Relaxed structures: Rh12Sn12SbS11

A second Sb atom was put on S sites at different distances from the first, in Sb-doped RhSnS. All runs used one cell of 36 atoms, in which the atoms and the lattice relaxed.

Rh12Sn12SbS11 (P1), relaxed in r2SCAN:
36
Lattice="6.2854 6.2742 -0.0105 2.3305 -6.2308 -5.8245 -3.8878 6.2497 -5.8531" pbc="T T T"
Sn 0.481 2.185 -11.036
Rh -0.749 -0.092 -10.542
Rh 2.762 3.068 -9.916
S 4.909 3.987 -9.812
Sn 1.668 5.472 -9.527
Sn -0.852 0.835 -8.001
Sn 5.435 0.871 -8.005
S 2.175 2.341 -7.728
S 2.159 8.574 -7.688
Rh 4.347 3.259 -7.637
Rh -1.966 3.177 -7.494
Rh 1.539 0.11 -6.991
Rh 1.553 6.333 -6.98
S 3.719 -0.772 -6.911
S -2.526 5.422 -6.893
S 3.724 5.458 -6.904
Sn 0.448 -2.28 -6.556
Sn 0.444 3.966 -6.612
Sn 4.239 2.411 -5.129
Sn 4.294 8.548 -5.03
Rh 3.189 0.056 -4.759
S 0.99 0.845 -4.796
S 7.252 0.86 -4.772
S 1.018 7.074 -4.79
Rh 3.179 6.188 -4.7
Rh 0.374 3.059 -4.061
Sb 2.609 -2.285 -3.968
Rh 6.539 3.037 -4.042
S 2.531 3.992 -3.987
Sn -0.712 5.428 -3.67
Sn 5.551 5.451 -3.655
Sn 3.101 0.839 -2.199
S -0.169 2.309 -1.875
Rh 2.007 3.21 -1.816
Rh 5.477 6.359 -1.145
Sn 4.37 3.98 -0.756

Rh12Sn12SbS11 (P1), relaxed in PBEsol:
36
Lattice="6.2487 6.2268 -0.0165 2.3197 -6.1809 -5.7752 -3.8538 6.197 -5.7945" pbc="T T T"
Sn 0.503 2.142 -10.938
Rh -0.749 -0.109 -10.446
Rh 2.77 3.027 -9.826
S 4.891 3.966 -9.723
Sn 1.672 5.421 -9.449
Sn -0.84 0.833 -7.924
Sn 5.41 0.876 -7.933
S 2.17 2.311 -7.667
Rh 4.312 3.251 -7.575
S 2.152 8.49 -7.624
Rh -1.968 3.158 -7.42
S 3.703 -0.776 -6.853
Rh 1.551 0.129 -6.93
Rh 1.564 6.298 -6.915
S -2.504 5.365 -6.825
S 3.706 5.405 -6.84
Sn 0.445 3.941 -6.555
Sn 0.449 -2.25 -6.501
Sn 4.222 2.391 -5.078
Sn 4.277 8.469 -4.98
S 0.996 0.849 -4.757
Rh 3.173 0.056 -4.732
S 7.215 0.867 -4.74
Rh 3.153 6.121 -4.663
S 1.022 7.026 -4.75
Rh 0.392 3.016 -4.02
Rh 6.517 2.995 -4.004
Sb 2.611 -2.269 -3.935
S 2.519 3.972 -3.946
Sn -0.7 5.373 -3.641
Sn 5.53 5.403 -3.632
Sn 3.08 0.84 -2.183
S -0.165 2.282 -1.857
Rh 1.98 3.207 -1.799
Rh 5.462 6.333 -1.136
Sn 4.343 3.965 -0.757

Rh12Sn12SbS11 (P1), relaxed in r2SCAN+rVV10:
36
Lattice="6.2616 6.2542 -0.0148 2.3251 -6.2102 -5.7984 -3.8694 6.2302 -5.8245" pbc="T T T"
Sn 0.488 2.174 -10.987
Rh -0.741 -0.092 -10.493
Rh 2.757 3.058 -9.872
S 4.899 3.977 -9.774
Sn 1.667 5.453 -9.485
Sn -0.844 0.835 -7.964
Sn 5.42 0.872 -7.97
S 2.168 2.333 -7.691
Rh 4.336 3.251 -7.605
S 2.152 8.545 -7.649
Rh -1.955 3.169 -7.46
Rh 1.537 0.112 -6.96
S 3.712 -0.77 -6.884
S -2.509 5.406 -6.865
S 3.717 5.441 -6.878
Rh 1.551 6.315 -6.949
Sn 0.445 3.956 -6.583
Sn 0.45 -2.269 -6.526
Sn 4.225 2.402 -5.109
Sn 4.28 8.518 -5.01
S 0.986 0.844 -4.771
S 7.225 0.859 -4.751
S 1.015 7.052 -4.766
Rh 3.181 0.056 -4.74
Rh 3.17 6.167 -4.681
Sb 2.607 -2.281 -3.956
Rh 0.374 3.049 -4.043
Rh 6.517 3.026 -4.025
S 2.527 3.981 -3.973
Sn -0.707 5.408 -3.654
Sn 5.534 5.433 -3.643
Sn 3.09 0.838 -2.192
S -0.17 2.302 -1.863
Rh 2 3.202 -1.809
Rh 5.457 6.342 -1.142
Sn 4.352 3.972 -0.755

Rh6Sn6SbS5 (P1), close pair, relaxed in r2SCAN:
36
Lattice="6.2971 6.2947 -0.0124 2.3726 -6.2876 -5.8482 -3.9261 6.3033 -5.861" pbc="T T T"
Sn 0.488 2.187 -11.061
Rh -0.75 -0.102 -10.565
Rh 2.777 3.077 -9.951
S 4.92 4.003 -9.848
Sn 1.66 5.494 -9.576
Sn -0.914 0.849 -8.057
Sn 5.611 0.981 -8.11
S 2.177 2.353 -7.755
Rh 4.373 3.283 -7.669
S 2.153 8.599 -7.727
Rh -1.99 3.191 -7.516
Rh 1.434 0.157 -7.001
Rh 1.564 6.341 -6.983
Sb 3.796 -0.829 -6.918
S -2.557 5.424 -6.872
S 3.735 5.472 -6.918
Sn 0.448 -2.282 -6.57
Sn 0.44 3.976 -6.626
Sn 4.235 2.396 -5.157
Sn 4.289 8.606 -5.048
S 7.303 0.834 -4.816
S 0.946 0.866 -4.798
S 1.021 7.114 -4.807
Rh 3.192 6.22 -4.726
Rh 3.152 0.096 -4.632
Rh 6.566 3.023 -4.077
Rh 0.352 3.1 -4.079
Sb 2.627 -2.308 -3.996
S 2.53 4.014 -4.014
Sn -0.733 5.48 -3.652
Sn 5.57 5.455 -3.679
Sn 3.153 0.741 -2.078
S -0.16 2.325 -1.878
Rh 2.045 3.109 -1.882
Rh 5.522 6.382 -1.163
Sn 4.41 3.963 -0.785

Rh6Sn6SbS5 (P1), close pair, relaxed in PBEsol:
36
Lattice="6.2584 6.2467 -0.0212 2.3679 -6.2412 -5.7967 -3.8948 6.2564 -5.7994" pbc="T T T"
Sn 0.51 2.147 -10.957
Rh -0.749 -0.118 -10.465
Rh 2.787 3.034 -9.857
S 4.902 3.981 -9.759
Sn 1.661 5.444 -9.493
Sn -0.897 0.851 -7.974
Sn 5.597 0.996 -8.037
S 2.176 2.327 -7.688
S 2.148 8.516 -7.66
Rh 4.34 3.278 -7.605
Rh -1.993 3.176 -7.442
Sb 3.794 -0.821 -6.865
Rh 1.446 0.181 -6.933
Rh 1.577 6.31 -6.916
S -2.538 5.371 -6.804
S 3.72 5.421 -6.849
Sn 0.442 3.954 -6.569
Sn 0.461 -2.252 -6.512
Sn 4.217 2.377 -5.108
Sn 4.267 8.53 -5.002
S 7.266 0.837 -4.786
S 0.949 0.875 -4.755
S 1.023 7.072 -4.761
Rh 3.164 6.153 -4.684
Rh 3.123 0.101 -4.598
Sb 2.633 -2.298 -3.967
Rh 6.544 2.974 -4.042
Rh 0.366 3.062 -4.036
S 2.516 3.993 -3.974
Sn 5.544 5.4 -3.657
Sn -0.727 5.431 -3.623
Sn 3.134 0.735 -2.06
S -0.153 2.298 -1.858
Rh 2.03 3.084 -1.872
Rh 5.502 6.351 -1.156
Sn 4.382 3.942 -0.79

Rh6Sn6SbS5 (P1), close pair, relaxed in r2SCAN+rVV10:
36
Lattice="6.2739 6.2744 -0.0164 2.3682 -6.2677 -5.8221 -3.9087 6.2838 -5.8312" pbc="T T T"
Sn 0.495 2.174 -11.01
Rh -0.741 -0.104 -10.515
Rh 2.772 3.066 -9.905
S 4.911 3.99 -9.809
Sn 1.659 5.475 -9.533
Sn 5.597 0.983 -8.075
Sn -0.905 0.849 -8.019
S 2.171 2.344 -7.716
S 2.146 8.57 -7.688
Rh 4.362 3.275 -7.637
Rh -1.979 3.182 -7.482
Rh 1.434 0.158 -6.968
Rh 1.562 6.323 -6.951
Sb 3.79 -0.825 -6.893
S 3.729 5.454 -6.89
S -2.542 5.405 -6.843
Sn 0.442 3.965 -6.597
Sn 0.452 -2.272 -6.539
Sn 4.223 2.387 -5.135
Sn 4.276 8.576 -5.028
S 7.276 0.833 -4.794
S 0.942 0.865 -4.771
S 1.017 7.093 -4.78
Rh 3.183 6.199 -4.706
Rh 3.143 0.097 -4.613
Rh 6.545 3.011 -4.06
Rh 0.353 3.09 -4.059
Sb 2.626 -2.303 -3.984
S 2.526 4.003 -4
Sn 5.551 5.434 -3.666
Sn -0.73 5.46 -3.635
Sn 3.142 0.74 -2.069
S -0.161 2.317 -1.864
Rh 2.039 3.098 -1.875
Rh 5.502 6.362 -1.16
Sn 4.393 3.954 -0.785

Rh6Sn6SbS5 (P-1), middle pair, relaxed in r2SCAN:
{"group": "P-1", "cell": {"a": 8.872, "b": 8.98, "c": 9.423, "alpha": 79.41, "beta": 80.33, "gamma": 72.03}, "sites": [["Rh", "2i", 0.0557, 0.064, 0.8618], ["Rh", "2i", 0.0983, 0.5954, 0.7924], ["Rh", "2i", 0.2334, 0.7425, 0.5395], ["Rh", "2i", 0.2733, 0.27, 0.4727], ["Rh", "2i", 0.3916, 0.4099, 0.2061], ["Rh", "2i", 0.4233, 0.9227, 0.1405], ["S", "2i", 0.0428, 0.8701, 0.7184], ["S", "2i", 0.1186, 0.4522, 0.3033], ["S", "2i", 0.214, 0.8849, 0.0355], ["S", "2i", 0.2884, 0.4663, 0.6113], ["S", "2i", 0.4538, 0.7819, 0.6317], ["Sb", "2i", 0.3673, 0.2163, 0.0503], ["Sn", "2i", 0.0127, 0.7373, 0.3849], ["Sn", "2i", 0.0647, 0.3224, 0.9545], ["Sn", "2i", 0.2389, 0.023, 0.3763], ["Sn", "2i", 0.322, 0.6001, 0.9498], ["Sn", "2i", 0.346, 0.0674, 0.7189], ["Sn", "2i", 0.4295, 0.6502, 0.3015]]}

Rh6Sn6SbS5 (P-1), middle pair, relaxed in PBEsol:
{"group": "P-1", "cell": {"a": 8.8, "b": 8.924, "c": 9.334, "alpha": 79.38, "beta": 80.24, "gamma": 72.13}, "sites": [["Rh", "2i", 0.0552, 0.061, 0.8617], ["Rh", "2i", 0.096, 0.5961, 0.7905], ["Rh", "2i", 0.2347, 0.7418, 0.5419], ["Rh", "2i", 0.274, 0.2724, 0.4733], ["Rh", "2i", 0.3906, 0.4104, 0.2071], ["Rh", "2i", 0.4215, 0.9246, 0.1386], ["S", "2i", 0.0429, 0.8707, 0.7189], ["S", "2i", 0.1183, 0.4517, 0.303], ["S", "2i", 0.2145, 0.8858, 0.0357], ["S", "2i", 0.2871, 0.4658, 0.6115], ["S", "2i", 0.4537, 0.7804, 0.6313], ["Sb", "2i", 0.3657, 0.2189, 0.0491], ["Sn", "2i", 0.0137, 0.7377, 0.3853], ["Sn", "2i", 0.0624, 0.3223, 0.9523], ["Sn", "2i", 0.2396, 0.0232, 0.378], ["Sn", "2i", 0.3213, 0.6004, 0.9494], ["Sn", "2i", 0.3469, 0.0664, 0.7196], ["Sn", "2i", 0.4292, 0.651, 0.3008]]}

Rh6Sn6SbS5 (P-1), middle pair, relaxed in r2SCAN+rVV10:
{"group": "P-1", "cell": {"a": 8.837, "b": 8.949, "c": 9.385, "alpha": 79.3, "beta": 80.24, "gamma": 72.0}, "sites": [["Rh", "2i", 0.0555, 0.0637, 0.8617], ["Rh", "2i", 0.0982, 0.5954, 0.7923], ["Rh", "2i", 0.2334, 0.7427, 0.5396], ["Rh", "2i", 0.2734, 0.2699, 0.4727], ["Rh", "2i", 0.3914, 0.4103, 0.206], ["Rh", "2i", 0.4235, 0.923, 0.1403], ["S", "2i", 0.0423, 0.8705, 0.7186], ["S", "2i", 0.118, 0.4526, 0.3034], ["S", "2i", 0.2149, 0.8848, 0.0353], ["S", "2i", 0.2887, 0.4658, 0.6111], ["S", "2i", 0.4533, 0.7823, 0.6318], ["Sb", "2i", 0.3665, 0.2171, 0.0503], ["Sn", "2i", 0.013, 0.7373, 0.3851], ["Sn", "2i", 0.064, 0.3221, 0.954], ["Sn", "2i", 0.2393, 0.0231, 0.3763], ["Sn", "2i", 0.3218, 0.6002, 0.9496], ["Sn", "2i", 0.346, 0.0674, 0.719], ["Sn", "2i", 0.4293, 0.65, 0.3014]]}

Rh6Sn6SbS5 (P1), far pair, relaxed in r2SCAN:
36
Lattice="6.2995 6.2992 -0.0123 2.3685 -6.2872 -5.8546 -3.9204 6.3004 -5.865" pbc="T T T"
Sn 0.466 2.208 -11.059
Rh -0.776 -0.102 -10.566
Rh 2.737 3.195 -9.899
S 4.914 3.997 -9.855
Sn 1.627 5.575 -9.667
Sn 5.474 0.843 -8.067
Sn -0.847 0.844 -8.021
S 2.206 2.347 -7.747
Rh 4.389 3.247 -7.665
S 2.168 8.622 -7.729
Rh -1.969 3.203 -7.508
Rh 1.607 6.336 -7.13
Rh 1.544 0.092 -6.999
S 3.778 5.473 -6.95
S 3.732 -0.788 -6.937
S -2.554 5.458 -6.888
Sn 0.469 -2.319 -6.583
Sn 0.468 3.993 -6.638
Sn 4.258 2.425 -5.148
Sn 4.309 8.569 -5.053
Rh 3.2 0.065 -4.786
S 0.997 0.847 -4.817
S 7.3 0.872 -4.833
Sb 0.922 7.111 -4.808
Rh 3.302 6.161 -4.717
Rh 0.36 3.041 -4.063
Rh 6.595 3.037 -4.066
Sb 2.636 -2.28 -3.961
S 2.54 4 -3.996
Sn -0.864 5.321 -3.59
Sn 5.632 5.455 -3.641
Sn 3.126 0.85 -2.18
S -0.167 2.31 -1.877
Rh 2.006 3.228 -1.812
Rh 5.5 6.385 -1.154
Sn 4.374 4.004 -0.764

Rh6Sn6SbS5 (P1), far pair, relaxed in PBEsol:
36
Lattice="6.2604 6.249 -0.022 2.3648 -6.2389 -5.8049 -3.8873 6.2506 -5.8028" pbc="T T T"
Sn 0.485 2.173 -10.956
Rh -0.768 -0.116 -10.469
Rh 2.736 3.167 -9.803
S 4.895 3.971 -9.77
Sn 1.636 5.53 -9.588
Sn 5.457 0.842 -7.994
Sn -0.83 0.85 -7.942
S 2.203 2.315 -7.682
S 2.163 8.54 -7.657
Rh 4.36 3.235 -7.604
Rh -1.967 3.191 -7.429
Rh 1.628 6.297 -7.067
S 3.719 -0.795 -6.882
Rh 1.56 0.113 -6.941
S 3.765 5.415 -6.89
S -2.527 5.406 -6.816
Sn 0.475 3.968 -6.576
Sn 0.477 -2.291 -6.525
Sn 4.244 2.403 -5.097
Sn 4.282 8.488 -5.006
Rh 3.183 0.066 -4.761
S 1.005 0.852 -4.78
S 7.271 0.875 -4.803
Sb 0.922 7.05 -4.755
Rh 3.282 6.085 -4.687
Rh 0.379 2.999 -4.024
Rh 6.573 2.993 -4.029
S 2.527 3.974 -3.956
Sb 2.639 -2.26 -3.928
Sn -0.863 5.257 -3.558
Sn 5.611 5.402 -3.622
Sn 3.111 0.852 -2.166
S -0.162 2.283 -1.859
Rh 1.979 3.225 -1.797
Rh 5.485 6.355 -1.149
Sn 4.347 3.984 -0.765

Rh6Sn6SbS5 (P1), far pair, relaxed in r2SCAN+rVV10:
36
Lattice="6.2758 6.2786 -0.0185 2.3649 -6.266 -5.8271 -3.9015 6.2815 -5.8347" pbc="T T T"
Sn 0.474 2.199 -11.007
Rh -0.765 -0.101 -10.516
Rh 2.731 3.187 -9.853
S 4.904 3.985 -9.818
Sn 1.63 5.557 -9.623
Sn -0.836 0.847 -7.982
Sn 5.461 0.843 -8.031
S 2.201 2.339 -7.707
S 2.162 8.595 -7.689
Rh 4.38 3.239 -7.633
Rh -1.956 3.196 -7.471
Rh 1.607 6.318 -7.097
Rh 1.544 0.096 -6.966
S 3.728 -0.786 -6.91
S -2.535 5.442 -6.859
S 3.773 5.455 -6.926
Sn 0.473 -2.308 -6.551
Sn 0.472 3.983 -6.606
Sn 4.246 2.416 -5.127
Sn 4.293 8.539 -5.033
Rh 3.194 0.067 -4.766
S 0.995 0.847 -4.792
S 7.275 0.872 -4.812
Sb 0.919 7.087 -4.781
Rh 3.293 6.14 -4.699
Rh 6.575 3.026 -4.05
Rh 0.361 3.03 -4.045
S 2.534 3.988 -3.983
Sb 2.634 -2.272 -3.948
Sn -0.859 5.3 -3.574
Sn 5.616 5.435 -3.631
Sn 3.116 0.849 -2.172
S -0.168 2.302 -1.865
Rh 1.998 3.222 -1.805
Rh 5.48 6.367 -1.154
Sn 4.357 3.994 -0.764
